Relaxed structures: Ga3AlAs4

In Ga3AlAs4, one Al atom in 4 (site 1 of 2) was replaced by Ge or Cd. All runs used one cell of 32 atoms, in which the atoms and the lattice relaxed.

Ga3AlAs4 (Cm), relaxed in PBEsol (GPAW):
{"group": "Cm", "cell": {"a": 13.204, "b": 8.03, "c": 9.578, "beta": 133.57}, "sites": [["Al", "2a", 0.0829, 0, 0.6665], ["Al", "2a", 0.1664, 0.5, 0.3341], ["As", "2a", 0.2702, 0, 0.6677], ["As", "2a", 0.2704, 0.5, 0.6672], ["As", "2a", 0.3533, 0.5, 0.3341], ["As", "2a", 0.3535, 0, 0.3333], ["As", "4b", 0.0209, 0.2503, 0.1681], ["As", "4b", 0.1034, 0.2493, 0.8331], ["Ga", "2a", 0.0833, 0.5, 0.6674], ["Ga", "2a", 0.167, 0, 0.3342], ["Ga", "4b", 0.3331, 0.2505, 0.1666], ["Ga", "4b", 0.417, 0.25, 0.8344]]}

Ge substituting for Al (site 1 of 2) in Ga3AlAs4 (Cm), 1 in 4, relaxed in PBEsol (GPAW):
32
Lattice="0 8.0693 0.0009 -6.6011 -0.0008 6.968 6.6009 -0.0008 6.9637" pbc="T T T"
Ga 0.008 4.036 1.177
Ga 0.008 8.068 1.178
As -0.834 2.017 2.32
As -0.833 6.052 2.329
As -4.114 2.017 4.648
Ga -0.007 2.017 4.646
As -4.122 6.051 4.642
Al -0.016 6.051 4.645
As 2.454 6.051 4.648
As 2.472 2.017 4.652
As -0.834 -0.001 5.799
Ga -3.312 4.042 5.818
As -0.834 4.034 5.799
Ga 3.278 4.041 5.812
Ga -3.312 8.06 5.819
Ga 3.278 8.062 5.812
As -4.125 0.001 8.14
As -4.125 4.032 8.14
Ga 0.002 4.044 8.124
As 2.472 4.042 8.139
Ga 0.002 8.059 8.124
As 2.472 8.06 8.139
Al -3.321 2.016 9.298
As -0.843 2.016 9.261
Ga 3.288 2.016 9.275
Ga -3.314 6.051 9.301
As -0.839 6.051 9.283
Al 3.305 6.051 9.29
Ge -0.026 2.016 11.625
Ga 0.015 6.051 11.589
As -0.84 4.069 12.787
As -0.84 8.032 12.788

Cd substituting for Al (site 1 of 2) in Ga3AlAs4 (Cm), 1 in 4, relaxed in PBEsol (GPAW):
32
Lattice="0 7.9972 0.0009 -6.6451 -0.0008 6.9999 6.6373 -0.0008 6.9883" pbc="T T T"
Ga -0.006 4.039 1.173
Ga -0.006 7.957 1.173
As -0.799 1.999 2.32
As -0.876 5.998 2.381
As 2.464 5.997 4.643
As -4.062 1.999 4.661
Ga 0.005 1.999 4.665
As 2.492 1.999 4.658
As -4.166 5.997 4.674
Al 0.002 5.997 4.658
Ga -3.287 0.002 5.836
Ga -3.287 3.995 5.836
As -0.815 4.017 5.825
As -0.815 7.977 5.825
Ga 3.287 4.017 5.864
Ga 3.287 7.977 5.864
Ga -0.019 0.016 8.148
As -4.174 4.009 8.149
Ga -0.019 3.981 8.148
As -4.174 7.986 8.149
As 2.458 0.009 8.182
As 2.458 3.988 8.182
As -0.918 1.998 9.238
Al -3.361 1.998 9.307
Ga 3.364 1.998 9.339
Ga -3.316 5.997 9.327
As -0.838 5.997 9.331
Al 3.284 5.997 9.336
Cd 0.013 1.998 11.624
Ga -0.008 5.997 11.658
As -0.906 4.061 12.893
As -0.906 7.932 12.894
